Relaxed structures: Na2BrCl

In Na2BrCl, every Na atom was replaced by K or Ag. Each began in the structure of Na2BrCl, and the atoms and the lattice relaxed within its symmetry.

Na2BrCl (Cmmm), relaxed in PBEsol (our DFT code):
{"group": "Cmmm", "cell": {"a": 10.536, "b": 11.026, "c": 4.613}, "sites": [["Br", "4i", 0, 0.1881, 0], ["Cl", "4h", 0.1845, 0.5, 0.5], ["Na", "4g", 0.1862, 0, 0], ["Na", "4j", 0, 0.3318, 0.5]]}

Na2BrCl (Cmmm), relaxed in BEEF-vdW (VASP):
{"group": "Cmmm", "cell": {"a": 10.52, "b": 11.088, "c": 4.709}, "sites": [["Br", "4i", 0, 0.1918, 0], ["Cl", "4h", 0.1881, 0.5, 0.5], ["Na", "4g", 0.1857, 0, 0], ["Na", "4j", 0, 0.3318, 0.5]]}

Na2BrCl (Cmmm), relaxed in r2SCAN (our DFT code):
{"group": "Cmmm", "cell": {"a": 10.421, "b": 10.953, "c": 4.672}, "sites": [["Br", "4i", 0, 0.1911, 0], ["Cl", "4h", 0.1874, 0.5, 0.5], ["Na", "4g", 0.1868, 0, 0], ["Na", "4j", 0, 0.3314, 0.5]]}

K2BrCl (Cmmm), unstable to distortion according to a learned potential, relaxed in PBEsol (our DFT code):
{"group": "Cmmm", "cell": {"a": 11.822, "b": 12.322, "c": 5.186}, "sites": [["Br", "4i", 0, 0.1841, 0], ["Cl", "4h", 0.1804, 0.5, 0.5], ["K", "4g", 0.1888, 0, 0], ["K", "4j", 0, 0.3272, 0.5]]}

K2BrCl (Cmmm), unstable to distortion according to a learned potential, relaxed in r2SCAN (our DFT code):
{"group": "Cmmm", "cell": {"a": 11.825, "b": 12.35, "c": 5.293}, "sites": [["Br", "4i", 0, 0.1857, 0], ["Cl", "4h", 0.182, 0.5, 0.5], ["K", "4g", 0.1902, 0, 0], ["K", "4j", 0, 0.3261, 0.5]]}

Ag2BrCl (Cmmm), relaxed in PBEsol (our DFT code):
{"group": "Cmmm", "cell": {"a": 9.897, "b": 10.576, "c": 4.344}, "sites": [["Ag", "4g", 0.1847, 0, 0], ["Ag", "4j", 0, 0.3261, 0.5], ["Br", "4i", 0, 0.1887, 0], ["Cl", "4h", 0.186, 0.5, 0.5]]}

Ag2BrCl (Cmmm), relaxed in AM05 (VASP):
{"group": "Cmmm", "cell": {"a": 10.128, "b": 10.664, "c": 4.32}, "sites": [["Ag", "4g", 0.184, 0, 0], ["Ag", "4j", 0, 0.3269, 0.5], ["Br", "4i", 0, 0.1859, 0], ["Cl", "4h", 0.1834, 0.5, 0.5]]}

Ag2BrCl (Cmmm), relaxed in BEEF-vdW (VASP):
{"group": "Cmmm", "cell": {"a": 10.331, "b": 10.92, "c": 4.605}, "sites": [["Ag", "4g", 0.1897, 0, 0], ["Ag", "4j", 0, 0.3218, 0.5], ["Br", "4i", 0, 0.1889, 0], ["Cl", "4h", 0.1867, 0.5, 0.5]]}

Ag2BrCl (Cmmm), held on the lattice of Na2BrCl, relaxed in PBEsol (our DFT code):
{"group": "Cmmm", "cell": {"a": 10.535, "b": 11.025, "c": 4.613}, "sites": [["Ag", "4g", 0.1816, 0, 0], ["Ag", "4j", 0, 0.3279, 0.5], ["Br", "4i", 0, 0.1871, 0], ["Cl", "4h", 0.1836, 0.5, 0.5]]}

Ag2BrCl (Cmmm), held on the lattice of Na2BrCl, relaxed in BEEF-vdW (VASP):
{"group": "Cmmm", "cell": {"a": 10.518, "b": 11.088, "c": 4.71}, "sites": [["Ag", "4g", 0.1893, 0, 0], ["Ag", "4j", 0, 0.3218, 0.5], ["Br", "4i", 0, 0.1892, 0], ["Cl", "4h", 0.1865, 0.5, 0.5]]}

Ag2BrCl (Cmmm), held on the lattice of Na2BrCl, relaxed in r2SCAN (our DFT code):
{"group": "Cmmm", "cell": {"a": 10.439, "b": 10.976, "c": 4.659}, "sites": [["Ag", "4g", 0.1839, 0, 0], ["Ag", "4j", 0, 0.3276, 0.5], ["Br", "4i", 0, 0.191, 0], ["Cl", "4h", 0.1881, 0.5, 0.5]]}
